Relaxed structures: GaAl

Biaxial strain was applied to GaAl in the (0001) plane. Positive strain is tensile. Indices refer to the conventional cell of the ordered crystal (P-3m1). On the cubic axes of the simpler crystal in which Al and Ga aren't told apart, (0001) is of the type {111}. The atoms and the rest of the lattice relaxed, so that the only stress is the imposed one.

GaAl (P-3m1), unstable to distortion according to a learned potential, relaxed in PBE (GPAW):
{"group": "P-3m1", "cell": {"a": 2.919, "c": 14.39}, "sites": [["Al", "1b", 0, 0, 0.5], ["Al", "2d", "1/3", "2/3", 0.6605], ["Ga", "1a", 0, 0, 0], ["Ga", "2d", "1/3", "2/3", 0.1744]]}

GaAl (P-3m1), +1.2% biaxial strain in the (0001) plane, relaxed in PBE (GPAW):
{"group": "P-3m1", "cell": {"a": 2.955, "c": 14.292}, "sites": [["Al", "1b", 0, 0, 0.5], ["Al", "2d", "1/3", "2/3", 0.6603], ["Ga", "1a", 0, 0, 0], ["Ga", "2d", "1/3", "2/3", 0.1746]]}

GaAl (P-3m1), +2.4% biaxial strain in the (0001) plane, relaxed in PBE (GPAW):
{"group": "P-3m1", "cell": {"a": 2.99, "c": 14.104}, "sites": [["Al", "1b", 0, 0, 0.5], ["Al", "2d", "1/3", "2/3", 0.6606], ["Ga", "1a", 0, 0, 0], ["Ga", "2d", "1/3", "2/3", 0.1746]]}

GaAl (P-3m1), +3.6% biaxial strain in the (0001) plane, relaxed in PBE (GPAW) (doubtful):
{"group": "P-3m1", "cell": {"a": 3.025, "c": 13.732}, "sites": [["Al", "1b", 0, 0, 0.5], ["Al", "2d", "1/3", "2/3", 0.6614], ["Ga", "1a", 0, 0, 0], ["Ga", "2d", "1/3", "2/3", 0.1731]]}

GaAl (P-3m1), +3.6% biaxial strain in the (0001) plane, other dimensions held, relaxed in PBE (GPAW):
{"group": "P-3m1", "cell": {"a": 3.025, "c": 14.388}, "sites": [["Al", "1b", 0, 0, 0.5], ["Al", "2d", "1/3", "2/3", 0.6591], ["Ga", "1a", 0, 0, 0], ["Ga", "2d", "1/3", "2/3", 0.1767]]}
